Relaxed structures: Ge2In2STe4

Hydrostatic pressure was applied to Ge2In2STe4. The atoms and the lattice relaxed at each pressure.

Ge2In2STe4 (Cm), unstable to distortion according to a learned potential, relaxed in r2SCAN (VASP):
{"group": "Cm", "cell": {"a": 13.523, "b": 5.894, "c": 9.425, "beta": 134.12}, "sites": [["Ge", "2a", 0.0898, 0, 0.3809], ["Ge", "2a", 0.4936, 0, 0.9813], ["In", "2a", 0.1617, 0.5, 0.7518], ["In", "2a", 0.3133, 0, 0.2179], ["S", "2a", 0.0747, 0.5, 0.4087], ["Te", "2a", 0.0229, 0, 0.0319], ["Te", "2a", 0.2323, 0, 0.8317], ["Te", "2a", 0.3129, 0.5, 0.1822], ["Te", "2a", 0.3987, 0, 0.6137]]}

Ge2In2STe4 (Cm), unstable to distortion according to a learned potential, relaxed in LDA (CP2K):
{"group": "Cm", "cell": {"a": 12.743, "b": 5.849, "c": 8.992, "beta": 134.0}, "sites": [["Ge", "2a", 0.0009, 0.5, 0.9749], ["Ge", "2a", 0.097, 0, 0.8174], ["In", "2a", 0.1914, 0.5, 0.5978], ["In", "2a", 0.322, 0, 0.4217], ["S", "2a", 0.0844, 0.5, 0.7811], ["Te", "2a", 0.2017, 0, 0.6079], ["Te", "2a", 0.3068, 0.5, 0.4012], ["Te", "2a", 0.3972, 0, 0.1849], ["Te", "2a", 0.4986, 0.5, 0.0131]]}

Ge2In2STe4 (Cm), at 2 GPa, relaxed in r2SCAN (VASP):
{"group": "Cm", "cell": {"a": 12.964, "b": 5.873, "c": 9.146, "beta": 134.55}, "sites": [["Ge", "2a", 0.0947, 0, 0.8073], ["Ge", "2a", 0.4935, 0, 0.9937], ["In", "2a", 0.1843, 0.5, 0.5976], ["In", "2a", 0.3188, 0, 0.4182], ["S", "2a", 0.0851, 0.5, 0.7661], ["Te", "2a", 0.005, 0, 0.0055], ["Te", "2a", 0.2104, 0, 0.6123], ["Te", "2a", 0.3088, 0.5, 0.413], ["Te", "2a", 0.3994, 0, 0.1864]]}

Ge2In2STe4 (Cm), at 2 GPa, relaxed in LDA (CP2K):
{"group": "Cm", "cell": {"a": 12.555, "b": 5.759, "c": 8.847, "beta": 133.9}, "sites": [["Ge", "2a", 0.1004, 0, 0.8229], ["Ge", "2a", 0.4987, 0, 0.9736], ["In", "2a", 0.1983, 0.5, 0.602], ["In", "2a", 0.3301, 0, 0.4354], ["S", "2a", 0.0934, 0.5, 0.7947], ["Te", "2a", 0.1869, 0, 0.5899], ["Te", "2a", 0.2997, 0.5, 0.3826], ["Te", "2a", 0.394, 0, 0.1809], ["Te", "2a", 0.4985, 0.5, 0.0178]]}

Ge2In2STe4 (Cm), at 4 GPa, relaxed in r2SCAN (VASP):
{"group": "Cm", "cell": {"a": 12.672, "b": 5.792, "c": 8.911, "beta": 134.14}, "sites": [["Ge", "2a", 0.0992, 0, 0.8176], ["Ge", "2a", 0.4977, 0, 0.9802], ["In", "2a", 0.1931, 0.5, 0.6023], ["In", "2a", 0.3278, 0, 0.4309], ["S", "2a", 0.0927, 0.5, 0.79], ["Te", "2a", 0.0002, 0, 0.0124], ["Te", "2a", 0.1931, 0, 0.5942], ["Te", "2a", 0.3013, 0.5, 0.3906], ["Te", "2a", 0.3949, 0, 0.1817]]}

Ge2In2STe4 (Cm), at 4 GPa, relaxed in LDA (CP2K):
{"group": "Cm", "cell": {"a": 12.4, "b": 5.697, "c": 8.752, "beta": 133.85}, "sites": [["Ge", "2a", 0.1005, 0, 0.8242], ["Ge", "2a", 0.4976, 0, 0.9727], ["In", "2a", 0.2007, 0.5, 0.6027], ["In", "2a", 0.3323, 0, 0.4399], ["S", "2a", 0.0975, 0.5, 0.7997], ["Te", "2a", 0.1805, 0, 0.5831], ["Te", "2a", 0.2992, 0.5, 0.3767], ["Te", "2a", 0.3937, 0, 0.1799], ["Te", "2a", 0.4981, 0.5, 0.0211]]}

Ge2In2STe4 (Cm), at 8 GPa, relaxed in r2SCAN (VASP):
{"group": "Cm", "cell": {"a": 12.4, "b": 5.677, "c": 8.738, "beta": 134.07}, "sites": [["Ge", "2a", 0.0998, 0, 0.8209], ["Ge", "2a", 0.4975, 0, 0.9771], ["In", "2a", 0.198, 0.5, 0.6029], ["In", "2a", 0.3317, 0, 0.4385], ["S", "2a", 0.0989, 0.5, 0.8007], ["Te", "2a", 0.182, 0, 0.5831], ["Te", "2a", 0.2993, 0.5, 0.3784], ["Te", "2a", 0.3936, 0, 0.1796], ["Te", "2a", 0.4991, 0.5, 0.0188]]}

Ge2In2STe4 (Cm), at 8 GPa, relaxed in LDA (CP2K):
{"group": "Cm", "cell": {"a": 12.148, "b": 5.596, "c": 8.608, "beta": 133.83}, "sites": [["Ge", "2a", 0.0984, 0, 0.8249], ["Ge", "2a", 0.4959, 0, 0.9701], ["In", "2a", 0.2036, 0.5, 0.6007], ["In", "2a", 0.3346, 0, 0.4451], ["S", "2a", 0.1033, 0.5, 0.8068], ["Te", "2a", 0.1739, 0, 0.5778], ["Te", "2a", 0.3003, 0.5, 0.369], ["Te", "2a", 0.3934, 0, 0.1788], ["Te", "2a", 0.4966, 0.5, 0.0267]]}
